TiVB (Pnma)

The starting structure is that of WFeB (Pnma), with W replaced by V, and Fe replaced by Ti.

VASP relaxed the atoms and the lattice in PBE, with PBE PAW potentials (B, Ti_pv, V_pv), a 520 eV cutoff, Gaussian smearing of 0.1 eV and 5×8×4 k-points along the computed cell's own vectors. The spins are collinear and spin–orbit coupling is left out, so no moment has an orbital part. An atom's moment is the part within a sphere round it, so the atoms' moments needn't add up to the cell's.

Computing times, on virtual CPUs of a shared Intel Xeon server
Method | k-points | Work | Runs | Total CPU time
PBE (VASP) | 5×8×4 | 1 cell of 12 atoms, relaxed | 6 | 2.6 h
A total includes any relaxation, mostly from another method's geometry, and further runs for band edges, spin states, other properties or references, whose cells and meshes can differ.

The PBE formation energy is against the pure elements, each relaxed by the same method, and has no fitted corrections. In a test on known compounds, such values lay typically 0.05 eV per atom from measured enthalpies, and over 0.18 in one case of ten. It doesn't show whether the crystal is stable against other compounds.

Net spin moment of the 12-atom cell: PBE gives 0.00 μB
Formation energy: PBE gives −0.299 eV/atom
Volume: PBE gives 11.76 Å³ per atom

In PBE the state given has no atom with a moment of 0.1 μB or more, and no gap or one of under 0.1 eV. Its spins started with sizes of 2.5 μB on V. The crystal was first relaxed from a start with parallel spins, and two other patterns of signs were then tried at that geometry. Both ended with much the same moments as the first. An order that wasn't tried may lie lower. The relaxation kept the symmetry of the atoms and their starting spins. Any distortions of under 0.02 Å were then averaged out.

The crystal is orthorhombic, Pnma (No. 62), with a = 5.942 Å, b = 3.267 Å, c = 7.273 Å. These and the sites are of the conventional cell, and the computed one has 12 atoms.

Element | Site | Position | Spin moment in PBE (μB)
B | 4c | 0.2336, 1/4, 0.1223 | 0.00
Ti | 4c | 0.1442, 1/4, 0.4259 | 0.00
V | 4c | 0.0332, 1/4, 0.8382 | 0.00